Relaxed structures: HfTiMoPd

In HfTiMoPd, every Pd atom was replaced by Ni, Cu or Zn. Each began in the structure of HfTiMoPd, and the atoms and the lattice relaxed within its symmetry.

HfTiMoPd (P4mm), relaxed in LDA (Quantum ESPRESSO):
{"group": "P4mm", "cell": {"a": 3.196, "c": 6.26}, "sites": [["Hf", "1a", 0, 0, 0.9973], ["Mo", "1b", 0.5, 0.5, 0.2563], ["Pd", "1b", 0.5, 0.5, 0.7356], ["Ti", "1a", 0, 0, 0.4793]]}

HfTiMoPd (P4mm), relaxed in vdW-DF3-opt2 (Quantum ESPRESSO):
{"group": "P4mm", "cell": {"a": 3.237, "c": 6.352}, "sites": [["Hf", "1a", 0, 0, 0.9982], ["Mo", "1b", 0.5, 0.5, 0.2558], ["Pd", "1b", 0.5, 0.5, 0.7359], ["Ti", "1a", 0, 0, 0.4785]]}

HfTiMoPd (P4mm), relaxed in r2SCAN+SOC (our DFT code):
{"group": "P4mm", "cell": {"a": 3.248, "c": 6.388}, "sites": [["Hf", "1a", 0, 0, 0.9978], ["Mo", "1b", 0.5, 0.5, 0.2559], ["Pd", "1b", 0.5, 0.5, 0.7366], ["Ti", "1a", 0, 0, 0.4782]]}

HfTiMoPd (P4mm), relaxed in HSE06 (our DFT code):
{"group": "P4mm", "cell": {"a": 3.254, "c": 6.381}, "sites": [["Hf", "1a", 0, 0, 0.9991], ["Mo", "1b", 0.5, 0.5, 0.2574], ["Pd", "1b", 0.5, 0.5, 0.737], ["Ti", "1a", 0, 0, 0.4749]]}

HfTiMoNi (P4mm), relaxed in LDA (Quantum ESPRESSO):
{"group": "P4mm", "cell": {"a": 3.143, "c": 6.06}, "sites": [["Hf", "1a", 0, 0, 0.9842], ["Mo", "1b", 0.5, 0.5, 0.2585], ["Ni", "1b", 0.5, 0.5, 0.735], ["Ti", "1a", 0, 0, 0.4907]]}

HfTiMoNi (P4mm), relaxed in vdW-DF3-opt2 (Quantum ESPRESSO):
{"group": "P4mm", "cell": {"a": 3.183, "c": 6.155}, "sites": [["Hf", "1a", 0, 0, 0.9853], ["Mo", "1b", 0.5, 0.5, 0.258], ["Ni", "1b", 0.5, 0.5, 0.7352], ["Ti", "1a", 0, 0, 0.4899]]}

HfTiMoNi (P4mm), relaxed in r2SCAN+SOC (our DFT code):
{"group": "P4mm", "cell": {"a": 3.195, "c": 6.19}, "sites": [["Hf", "1a", 0, 0, 0.9853], ["Mo", "1b", 0.5, 0.5, 0.2579], ["Ni", "1b", 0.5, 0.5, 0.7358], ["Ti", "1a", 0, 0, 0.4895]]}

HfTiMoNi (P4mm), relaxed in HSE06 (our DFT code):
{"group": "P4mm", "cell": {"a": 3.196, "c": 6.214}, "sites": [["Hf", "1a", 0, 0, 0.9867], ["Mo", "1b", 0.5, 0.5, 0.2587], ["Ni", "1b", 0.5, 0.5, 0.7363], ["Ti", "1a", 0, 0, 0.4867]]}

HfTiMoCu (P4mm), relaxed in LDA (Quantum ESPRESSO):
{"group": "P4mm", "cell": {"a": 3.202, "c": 6.007}, "sites": [["Cu", "1b", 0.5, 0.5, 0.7312], ["Hf", "1a", 0, 0, 0.9927], ["Mo", "1b", 0.5, 0.5, 0.2581], ["Ti", "1a", 0, 0, 0.4864]]}

HfTiMoCu (P4mm), relaxed in vdW-DF3-opt2 (Quantum ESPRESSO):
{"group": "P4mm", "cell": {"a": 3.241, "c": 6.113}, "sites": [["Cu", "1b", 0.5, 0.5, 0.7314], ["Hf", "1a", 0, 0, 0.9939], ["Mo", "1b", 0.5, 0.5, 0.2576], ["Ti", "1a", 0, 0, 0.4854]]}

HfTiMoCu (P4mm), relaxed in HSE06 (our DFT code):
{"group": "P4mm", "cell": {"a": 3.262, "c": 6.202}, "sites": [["Cu", "1b", 0.5, 0.5, 0.7311], ["Hf", "1a", 0, 0, 0.9983], ["Mo", "1b", 0.5, 0.5, 0.2592], ["Ti", "1a", 0, 0, 0.4798]]}

HfTiMoZn (P4mm), relaxed in PBEsol (our DFT code):
{"group": "P4mm", "cell": {"a": 3.272, "c": 6.171}, "sites": [["Hf", "1a", 0, 0, 0.0025], ["Mo", "1b", 0.5, 0.5, 0.2581], ["Ti", "1a", 0, 0, 0.4822], ["Zn", "1b", 0.5, 0.5, 0.7255]]}

HfTiMoZn (P4mm), relaxed in LDA (Quantum ESPRESSO):
{"group": "P4mm", "cell": {"a": 3.241, "c": 6.072}, "sites": [["Hf", "1a", 0, 0, 0.0008], ["Mo", "1b", 0.5, 0.5, 0.2578], ["Ti", "1a", 0, 0, 0.484], ["Zn", "1b", 0.5, 0.5, 0.7258]]}

HfTiMoZn (P4mm), relaxed in vdW-DF3-opt2 (Quantum ESPRESSO):
{"group": "P4mm", "cell": {"a": 3.283, "c": 6.175}, "sites": [["Hf", "1a", 0, 0, 0.0021], ["Mo", "1b", 0.5, 0.5, 0.2575], ["Ti", "1a", 0, 0, 0.4826], ["Zn", "1b", 0.5, 0.5, 0.7262]]}

HfTiMoZn (P4mm), relaxed in r2SCAN+SOC (our DFT code):
{"group": "P4mm", "cell": {"a": 3.294, "c": 6.248}, "sites": [["Hf", "1a", 0, 0, 0.0031], ["Mo", "1b", 0.5, 0.5, 0.2579], ["Ti", "1a", 0, 0, 0.4814], ["Zn", "1b", 0.5, 0.5, 0.7261]]}

HfTiMoZn (P4mm), relaxed in HSE06 (our DFT code):
{"group": "P4mm", "cell": {"a": 3.287, "c": 6.372}, "sites": [["Hf", "1a", 0, 0, 0.0088], ["Mo", "1b", 0.5, 0.5, 0.2607], ["Ti", "1a", 0, 0, 0.4757], ["Zn", "1b", 0.5, 0.5, 0.7232]]}

HfTiMoZn (P4mm), relaxed in optB88-vdW (CP2K):
{"group": "P4mm", "cell": {"a": 3.311, "c": 6.264}, "sites": [["Hf", "1a", 0, 0, 0.0041], ["Mo", "1b", 0.5, 0.5, 0.2579], ["Ti", "1a", 0, 0, 0.4802], ["Zn", "1b", 0.5, 0.5, 0.7262]]}

HfTiMoNi (P4mm), held on the lattice of HfTiMoPd, relaxed in r2SCAN (our DFT code):
{"group": "P4mm", "cell": {"a": 3.25, "c": 6.39}, "sites": [["Hf", "1a", 0, 0, 0.9879], ["Mo", "1b", 0.5, 0.5, 0.2579], ["Ni", "1b", 0.5, 0.5, 0.7365], ["Ti", "1a", 0, 0, 0.4861]]}

HfTiMoNi (P4mm), held on the lattice of HfTiMoPd, relaxed in PBEsol (our DFT code):
{"group": "P4mm", "cell": {"a": 3.226, "c": 6.331}, "sites": [["Hf", "1a", 0, 0, 0.9877], ["Mo", "1b", 0.5, 0.5, 0.2583], ["Ni", "1b", 0.5, 0.5, 0.7354], ["Ti", "1a", 0, 0, 0.487]]}

HfTiMoNi (P4mm), held on the lattice of HfTiMoPd, relaxed in LDA (Quantum ESPRESSO):
{"group": "P4mm", "cell": {"a": 3.197, "c": 6.261}, "sites": [["Hf", "1a", 0, 0, 0.9865], ["Mo", "1b", 0.5, 0.5, 0.2584], ["Ni", "1b", 0.5, 0.5, 0.7356], ["Ti", "1a", 0, 0, 0.4878]]}

HfTiMoNi (P4mm), held on the lattice of HfTiMoPd, relaxed in vdW-DF3-opt2 (Quantum ESPRESSO):
{"group": "P4mm", "cell": {"a": 3.237, "c": 6.352}, "sites": [["Hf", "1a", 0, 0, 0.9877], ["Mo", "1b", 0.5, 0.5, 0.2577], ["Ni", "1b", 0.5, 0.5, 0.7362], ["Ti", "1a", 0, 0, 0.4868]]}

HfTiMoNi (P4mm), held on the lattice of HfTiMoPd, relaxed in r2SCAN+SOC (our DFT code):
{"group": "P4mm", "cell": {"a": 3.249, "c": 6.388}, "sites": [["Hf", "1a", 0, 0, 0.9876], ["Mo", "1b", 0.5, 0.5, 0.2576], ["Ni", "1b", 0.5, 0.5, 0.7369], ["Ti", "1a", 0, 0, 0.4863]]}

HfTiMoNi (P4mm), held on the lattice of HfTiMoPd, relaxed in HSE06 (our DFT code):
{"group": "P4mm", "cell": {"a": 3.254, "c": 6.381}, "sites": [["Hf", "1a", 0, 0, 0.9886], ["Mo", "1b", 0.5, 0.5, 0.2586], ["Ni", "1b", 0.5, 0.5, 0.7379], ["Ti", "1a", 0, 0, 0.4833]]}
